Relaxed structures: HfTiS4

In HfTiS4, a fraction x of the S atoms was replaced by Se. Every composition used one cell of 12 atoms with 8 of these sites, and the atoms and the lattice relaxed.

HfTiS4 (C2/c), relaxed in SCAN+rVV10 (VASP):
{"group": "C2/c", "cell": {"a": 11.624, "b": 7.041, "c": 6.082, "beta": 91.13}, "sites": [["Hf", "4e", 0, 0.3713, 0.25], ["S", "8f", 0.1208, 0.1172, 0.4277], ["S", "8f", 0.1229, 0.3679, 0.9147], ["Ti", "4e", 0, 0.1233, 0.75]]}

Hf2Ti2Se3S5 (P1), relaxed in rVV10 (our DFT code):
12
Lattice="5.9481 -3.5958 0.0358 5.9609 3.6218 0.0417 0.0349 0.0053 6.2507" pbc="T T T"
Se 1.587 0.834 0.504
Se 7.572 0.947 0.577
Hf 5.913 -0.861 1.601
Ti 5.949 2.761 1.588
S 4.504 0.968 2.61
Se 10.32 0.854 2.747
S 1.405 -0.835 3.608
S 7.382 -0.945 3.715
Ti 6.011 -2.728 4.703
Hf 5.931 0.928 4.704
S 4.545 -0.934 5.744
S 10.544 -0.803 5.868

Hf2Ti2Se5S3 (P1), relaxed in rVV10 (our DFT code):
12
Lattice="6.0692 -3.667 0.0379 6.0446 3.6185 0.0322 0.0297 -0.0048 6.3019" pbc="T T T"
S 7.467 -2.823 0.491
S 7.476 0.946 0.601
Hf 6.114 -0.966 1.605
Ti 6.079 2.768 1.614
Se 4.487 0.93 2.621
S 4.722 -2.823 2.704
Se 1.608 -0.847 3.627
Se 7.709 -0.958 3.748
Ti 6.084 -2.825 4.772
Hf 6.1 0.87 4.791
Se 4.478 -0.99 5.778
Se 10.562 -0.888 5.883

HfTiSe3S (C2), relaxed in rVV10 (our DFT code):
{"group": "C2", "cell": {"a": 12.18, "b": 7.325, "c": 6.328, "beta": 90.01}, "sites": [["Hf", "2a", 0, 0.3675, 0], ["Hf", "2b", 0, 0.6236, 0.5], ["S", "4c", 0.113, 0.1162, 0.8245], ["Se", "4c", 0.1293, 0.8844, 0.328], ["Se", "4c", 0.1303, 0.6323, 0.8428], ["Se", "4c", 0.1321, 0.37, 0.3401], ["Ti", "2a", 0, 0.8862, 0], ["Ti", "2b", 0, 0.1167, 0.5]]}

HfTiSe4 (C2/c), relaxed in r2SCAN+rVV10 (our DFT code):
{"group": "C2/c", "cell": {"a": 12.276, "b": 7.316, "c": 6.329, "beta": 90.03}, "sites": [["Hf", "4e", 0, 0.3738, 0.25], ["Se", "8f", 0.1238, 0.1166, 0.0774], ["Se", "8f", 0.1266, 0.3684, 0.5897], ["Ti", "4e", 0, 0.1209, 0.75]]}

HfTiSe4 (C2/c), relaxed in rVV10 (our DFT code):
{"group": "C2/c", "cell": {"a": 12.281, "b": 7.39, "c": 6.394, "beta": 90.08}, "sites": [["Hf", "4e", 0, 0.3764, 0.25], ["Se", "8f", 0.1263, 0.1156, 0.0777], ["Se", "8f", 0.1292, 0.3692, 0.5896], ["Ti", "4e", 0, 0.1168, 0.75]]}

HfTiSe4 (C2/c), relaxed in SCAN+rVV10 (VASP):
{"group": "C2/c", "cell": {"a": 12.298, "b": 7.301, "c": 6.313, "beta": 90.02}, "sites": [["Hf", "4e", 0, 0.3735, 0.25], ["Se", "8f", 0.1234, 0.1175, 0.4221], ["Se", "8f", 0.126, 0.369, 0.911], ["Ti", "4e", 0, 0.122, 0.75]]}
